Relaxed structures: Pd2CuAl4

In Pd2CuAl4, one Al atom in 16 was replaced by Ge or In. All runs used one cell of 28 atoms, in which the atoms and the lattice relaxed.

Pd2CuAl4 (P4/mmm), relaxed in PBEsol:
{"group": "P4/mmm", "cell": {"a": 4.205, "c": 5.94}, "sites": [["Al", "4i", 0, 0.5, 0.2411], ["Cu", "1b", 0, 0, 0.5], ["Pd", "1a", 0, 0, 0], ["Pd", "1d", 0.5, 0.5, 0.5]]}

Pd2CuAl4 (P4/mmm), relaxed in r2SCAN+SOC:
{"group": "P4/mmm", "cell": {"a": 4.216, "c": 5.949}, "sites": [["Al", "4i", 0, 0.5, 0.2414], ["Cu", "1b", 0, 0, 0.5], ["Pd", "1a", 0, 0, 0], ["Pd", "1d", 0.5, 0.5, 0.5]]}

Pd2CuAl4 (P4/mmm), relaxed in HISS:
{"group": "P4/mmm", "cell": {"a": 4.215, "c": 5.952}, "sites": [["Al", "4i", 0, 0.5, 0.2401], ["Cu", "1b", 0, 0, 0.5], ["Pd", "1a", 0, 0, 0], ["Pd", "1d", 0.5, 0.5, 0.5]]}

Pd2CuAl4 (P4/mmm), relaxed in HSE06:
{"group": "P4/mmm", "cell": {"a": 4.222, "c": 5.964}, "sites": [["Al", "4i", 0, 0.5, 0.2401], ["Cu", "1b", 0, 0, 0.5], ["Pd", "1a", 0, 0, 0], ["Pd", "1d", 0.5, 0.5, 0.5]]}

Ge substituting for Al in Pd2CuAl4 (P4/mmm), 1 in 16, relaxed in r2SCAN:
28
Lattice="0 8.4418 0 -8.4213 0 0 4.2107 4.2209 5.9621" pbc="T T T"
Pd -4.211 4.218 0.021
Pd -4.211 8.445 0.021
Al -4.211 2.11 1.448
Ge 0 2.11 1.386
Al -6.317 4.251 1.436
Al -2.104 4.251 1.436
Al 0 6.331 1.434
Al -6.317 8.411 1.436
Al -2.104 8.411 1.436
Al -4.211 6.331 1.454
Pd -2.078 2.11 2.962
Pd 2.078 2.11 2.962
Cu -4.211 4.221 2.976
Cu 0 4.238 3.005
Pd -2.095 6.331 3.002
Pd 2.095 6.331 3.002
Cu -4.211 8.442 2.976
Cu 0 8.425 3.005
Al -2.098 4.208 4.523
Al 2.098 4.208 4.523
Al -4.211 6.331 4.508
Al -2.098 8.454 4.523
Al 2.098 8.454 4.523
Al -4.211 10.552 4.492
Al 0 6.331 4.552
Al 0 10.552 4.568
Pd -4.211 8.473 5.929
Pd -4.211 12.631 5.929

Ge substituting for Al in Pd2CuAl4 (P4/mmm), 1 in 16, relaxed in PBEsol:
28
Lattice="0 8.4175 0 -8.3965 0 0 4.1983 4.2088 5.9552" pbc="T T T"
Pd -4.198 4.206 0.024
Pd -4.198 8.42 0.024
Al -4.198 2.104 1.446
Ge 0 2.104 1.387
Al -6.301 4.237 1.433
Al -2.095 4.237 1.433
Al 0 6.313 1.428
Al -6.301 8.389 1.433
Al -2.095 8.389 1.433
Al -4.198 6.313 1.452
Pd -2.073 2.104 2.96
Pd 2.073 2.104 2.96
Cu -4.198 4.209 2.971
Cu 0 4.228 3.003
Pd -2.087 6.313 2.997
Pd 2.087 6.313 2.997
Cu -4.198 8.417 2.971
Cu 0 8.399 3.003
Al -2.091 4.197 4.52
Al 2.091 4.197 4.52
Al -4.198 6.313 4.502
Al 0 6.313 4.55
Al -2.091 8.43 4.52
Al 2.091 8.43 4.52
Al -4.198 10.522 4.487
Al 0 10.522 4.562
Pd -4.198 8.446 5.919
Pd -4.198 12.597 5.919

Ge substituting for Al in Pd2CuAl4 (P4/mmm), 1 in 16, relaxed in r2SCAN+SOC:
28
Lattice="0 8.4433 0 -8.4227 0 0 4.2114 4.2217 5.9586" pbc="T T T"
Pd -4.211 4.219 0.024
Pd -4.211 8.446 0.024
Al -4.211 2.111 1.448
Ge 0 2.111 1.383
Al -6.32 4.252 1.435
Al -2.103 4.252 1.435
Al 0 6.332 1.432
Al -6.32 8.413 1.435
Al -2.103 8.413 1.435
Al -4.211 6.333 1.455
Pd -2.076 2.111 2.96
Pd 2.076 2.111 2.96
Cu -4.211 4.222 2.974
Cu 0 4.239 3.003
Pd -2.094 6.333 3
Pd 2.094 6.333 3
Cu -4.211 8.443 2.974
Cu 0 8.426 3.003
Al -2.097 4.209 4.521
Al 2.097 4.209 4.521
Al -4.211 6.333 4.504
Al -2.097 8.456 4.521
Al 2.097 8.456 4.521
Al -4.211 10.554 4.487
Al 0 6.333 4.551
Al 0 10.554 4.567
Pd -4.211 8.475 5.923
Pd -4.211 12.634 5.923

Ge substituting for Al in Pd2CuAl4 (P4/mmm), 1 in 16, relaxed in HISS:
28
Lattice="0 8.4341 0 -8.4179 0 0 4.209 4.217 5.9609" pbc="T T T"
Pd -4.209 4.213 0.021
Pd -4.209 8.438 0.021
Al -4.209 2.109 1.439
Ge 0 2.109 1.385
Al -6.315 4.245 1.426
Al -2.103 4.245 1.426
Al -4.209 6.326 1.445
Al 0 6.326 1.424
Al -6.315 8.406 1.426
Al -2.103 8.406 1.426
Pd -2.074 2.109 2.959
Pd 2.074 2.109 2.959
Cu -4.209 4.217 2.976
Cu 0 4.23 3
Pd -2.094 6.326 3.001
Pd 2.094 6.326 3.001
Cu -4.209 8.434 2.976
Cu 0 8.421 3
Al -2.097 4.204 4.531
Al 2.097 4.204 4.531
Al -4.209 6.326 4.522
Al -2.097 8.447 4.531
Al 2.097 8.447 4.531
Al -4.209 10.543 4.501
Al 0 6.326 4.557
Al 0 10.543 4.575
Pd -4.209 8.459 5.932
Pd -4.209 12.626 5.932

Ge substituting for Al in Pd2CuAl4 (P4/mmm), 1 in 16, relaxed in HSE06:
28
Lattice="0 8.4499 0 -8.4317 0 0 4.2158 4.225 5.9775" pbc="T T T"
Pd -4.216 4.221 0.022
Pd -4.216 8.453 0.022
Al -4.216 2.112 1.443
Ge 0 2.112 1.388
Al -6.326 4.254 1.43
Al -2.105 4.254 1.43
Al -4.216 6.337 1.449
Al 0 6.337 1.426
Al -6.326 8.421 1.43
Al -2.105 8.421 1.43
Pd -2.08 2.112 2.97
Pd 2.08 2.112 2.97
Cu -4.216 4.224 2.984
Cu 0 4.241 3.011
Pd -2.097 6.337 3.009
Pd 2.097 6.337 3.009
Cu 0 8.434 3.011
Cu -4.216 8.45 2.984
Al -2.1 4.212 4.544
Al 2.1 4.212 4.544
Al -4.216 6.337 4.531
Al -2.1 8.462 4.544
Al 2.1 8.462 4.544
Al -4.216 10.562 4.513
Al 0 6.337 4.572
Al 0 10.562 4.588
Pd -4.216 8.477 5.944
Pd -4.216 12.648 5.944

In substituting for Al in Pd2CuAl4 (P4/mmm), 1 in 16, relaxed in r2SCAN:
28
Lattice="0 8.5002 0 -8.4606 0 0 4.2303 4.2501 5.9819" pbc="T T T"
Pd -4.23 4.255 0.016
Pd -4.23 8.496 0.016
Al -4.23 2.125 1.438
In 0 2.125 1.41
Al -6.347 4.291 1.449
Al -2.114 4.291 1.449
Al 0 6.375 1.433
Al -6.347 8.459 1.449
Al -2.114 8.459 1.449
Al -4.23 6.375 1.458
Cu -4.23 4.243 2.978
Cu 0 4.319 3.046
Pd -2.093 6.375 3.003
Pd 2.093 6.375 3.003
Cu 0 8.432 3.046
Cu -4.23 8.507 2.978
Pd -6.283 10.625 3.024
Pd -2.178 10.625 3.024
Al -2.106 4.245 4.534
Al 2.106 4.245 4.534
Al -4.23 6.375 4.477
Al -2.106 8.505 4.534
Al 2.106 8.505 4.534
Al -4.23 10.625 4.517
Al 0 6.375 4.582
Al 0 10.625 4.553
Pd -4.23 8.571 5.906
Pd -4.23 12.679 5.906

In substituting for Al in Pd2CuAl4 (P4/mmm), 1 in 16, relaxed in PBEsol:
28
Lattice="0 8.4776 0 -8.4389 0 0 4.2194 4.2388 5.9685" pbc="T T T"
Pd -4.219 4.245 0.017
Pd -4.219 8.472 0.017
Al -4.219 2.119 1.433
In 0 2.119 1.41
Al -6.334 4.276 1.444
Al -2.105 4.276 1.444
Al 0 6.358 1.426
Al -6.334 8.44 1.444
Al -2.105 8.44 1.444
Al -4.219 6.358 1.454
Cu -4.219 4.231 2.971
Cu 0 4.31 3.041
Pd -2.086 6.358 2.996
Pd 2.086 6.358 2.996
Cu 0 8.407 3.041
Cu -4.219 8.485 2.971
Pd -6.265 10.597 3.016
Pd -2.174 10.597 3.016
Al -2.1 4.234 4.525
Al 2.1 4.234 4.525
Al -4.219 6.358 4.473
Al -2.1 8.482 4.525
Al 2.1 8.482 4.525
Al -4.219 10.597 4.509
Al 0 10.597 4.541
Al 0 6.358 4.575
Pd -4.219 8.545 5.891
Pd -4.219 12.649 5.891

In substituting for Al in Pd2CuAl4 (P4/mmm), 1 in 16, relaxed in r2SCAN+SOC:
28
Lattice="0 8.5004 0 -8.4598 0 0 4.2299 4.2502 5.9803" pbc="T T T"
Pd -4.23 4.255 0.015
Pd -4.23 8.496 0.015
Al -4.23 2.125 1.437
In 0 2.125 1.411
Al -6.346 4.291 1.448
Al -2.114 4.291 1.448
Al 0 6.375 1.433
Al -6.346 8.459 1.448
Al -2.114 8.459 1.448
Al -4.23 6.375 1.457
Cu -4.23 4.243 2.977
Cu 0 4.319 3.045
Pd -2.093 6.375 3.002
Pd 2.093 6.375 3.002
Cu 0 8.432 3.045
Cu -4.23 8.508 2.977
Pd -6.281 10.625 3.023
Pd -2.178 10.625 3.023
Al -2.106 4.245 4.533
Al 2.106 4.245 4.533
Al -4.23 6.375 4.477
Al -2.106 8.505 4.533
Al 2.106 8.505 4.533
Al -4.23 10.625 4.517
Al 0 6.375 4.581
Al 0 10.625 4.551
Pd -4.23 8.571 5.905
Pd -4.23 12.68 5.905

In substituting for Al in Pd2CuAl4 (P4/mmm), 1 in 16, relaxed in HISS:
28
Lattice="0 8.4979 0 -8.4613 0 0 4.2306 4.2489 5.9811" pbc="T T T"
Pd -4.231 4.252 0.013
Pd -4.231 8.495 0.013
Al -4.231 2.124 1.432
In 0 2.124 1.411
Al -6.347 4.291 1.439
Al -2.115 4.291 1.439
Al -4.231 6.373 1.448
Al 0 6.373 1.428
Al -6.347 8.456 1.439
Al -2.115 8.456 1.439
Cu -4.231 4.242 2.978
Cu 0 4.313 3.043
Pd -2.095 6.373 3.001
Pd 2.095 6.373 3.001
Cu 0 8.434 3.043
Cu -4.231 8.504 2.978
Pd -6.283 10.622 3.026
Pd -2.178 10.622 3.026
Al -2.107 4.247 4.541
Al 2.107 4.247 4.541
Al -4.231 6.373 4.488
Al -2.107 8.5 4.541
Al 2.107 8.5 4.541
Al -4.231 10.622 4.525
Al 0 6.373 4.584
Al 0 10.622 4.56
Pd -4.231 8.567 5.908
Pd -4.231 12.677 5.908

In substituting for Al in Pd2CuAl4 (P4/mmm), 1 in 16, relaxed in HSE06:
28
Lattice="0 8.5137 0 -8.4753 0 0 4.2376 4.2568 5.9952" pbc="T T T"
Pd -4.238 4.261 0.014
Pd -4.238 8.51 0.014
Al -4.238 2.128 1.434
In 0 2.128 1.414
Al -6.357 4.3 1.443
Al -2.118 4.3 1.443
Al 0 6.385 1.429
Al -6.357 8.471 1.443
Al -2.118 8.471 1.443
Al -4.238 6.385 1.451
Cu -4.238 4.25 2.984
Pd -2.098 6.385 3.008
Pd 2.098 6.385 3.008
Cu -4.238 8.52 2.984
Pd -6.291 10.642 3.034
Pd -2.185 10.642 3.034
Cu 0 4.325 3.052
Cu 0 8.445 3.052
Al -4.238 6.385 4.497
Al -4.238 10.642 4.536
Al -2.11 4.254 4.552
Al 2.11 4.254 4.552
Al 0 6.385 4.598
Al -2.11 8.517 4.552
Al 2.11 8.517 4.552
Al 0 10.642 4.571
Pd -4.238 8.585 5.92
Pd -4.238 12.7 5.92
